Relaxed structures: ZrHf3O8

Films of ZrHf3O8 with (010) faces were cut to different thicknesses. Each has the bulk's composition, and bare surfaces. Indices refer to the conventional cell of the ordered crystal (Cmmm). On the tetragonal axes of the simpler crystal in which Hf and Zr aren't told apart, (010) is of the type {110}. The in-plane lattice was held at the bulk's, and all atoms relaxed.

The (010) surface of ZrHf3O8 (Cmmm), 3.5 Å film, relaxed in PBE (GPAW):
12
Lattice="6.4888 0 0 0 6.9055 0 0 0 15.6937" pbc="T T F"
O 0 3.453 6.558
O 3.244 3.453 6.557
Hf 0 0 7.847
Zr 3.244 0 7.847
O 1.623 1.252 7.847
O 4.866 1.252 7.847
Hf 1.623 3.453 7.847
Hf 4.865 3.453 7.847
O 1.623 5.654 7.847
O 4.866 5.654 7.847
O 0 3.453 9.136
O 3.244 3.453 9.136

The (010) surface of ZrHf3O8 (Cmmm), 6.9 Å film, relaxed in PBE (GPAW):
24
Lattice="6.4888 0 0 0 6.9055 0 0 0 19.1505" pbc="T T F"
O 0 3.453 6.371
O 3.244 3.453 6.386
Hf 1.616 3.453 7.501
Hf 4.873 3.453 7.501
O 1.614 1.307 7.766
O 4.875 1.307 7.766
O 1.614 5.598 7.766
O 4.875 5.598 7.766
Hf 0 0 8.131
Zr 3.244 0 8.132
O 0 3.453 9.081
O 3.244 3.453 9.1
O 0 0 10.07
O 3.244 0 10.05
Hf 0 3.453 11.019
Zr 3.244 3.453 11.019
O 1.614 2.146 11.384
O 4.875 2.146 11.384
O 1.614 4.76 11.384
O 4.875 4.76 11.384
Hf 1.616 0 11.649
Hf 4.873 0 11.649
O 0 0 12.779
O 3.244 0 12.764

The (010) surface of ZrHf3O8 (Cmmm), 10.4 Å film, relaxed in PBE (GPAW):
36
Lattice="6.4888 0 0 0 6.9055 0 0 0 22.6072" pbc="T T F"
O 0 3.453 6.536
O 3.244 3.453 6.541
O 1.618 1.278 7.702
O 4.87 1.278 7.702
Hf 1.62 3.453 7.689
Hf 4.869 3.453 7.689
O 1.618 5.628 7.702
O 4.87 5.628 7.702
Hf 0 0 7.968
Zr 3.244 0 7.961
O 0 3.453 9.219
O 3.244 3.453 9.224
O 0 0 9.954
O 3.244 0 9.95
Hf 1.622 0 11.304
Hf 4.866 0 11.304
O 1.614 2.062 11.304
O 4.874 2.062 11.304
Hf 0 3.453 11.304
Zr 3.244 3.453 11.304
O 1.614 4.844 11.304
O 4.874 4.844 11.304
O 0 0 12.653
O 3.244 0 12.657
O 0 3.453 13.388
O 3.244 3.453 13.383
Hf 0 0 14.639
Zr 3.244 0 14.646
O 1.618 1.278 14.905
O 4.87 1.278 14.905
Hf 1.62 3.453 14.918
Hf 4.869 3.453 14.918
O 1.618 5.628 14.905
O 4.87 5.628 14.905
O 0 3.453 16.071
O 3.244 3.453 16.066
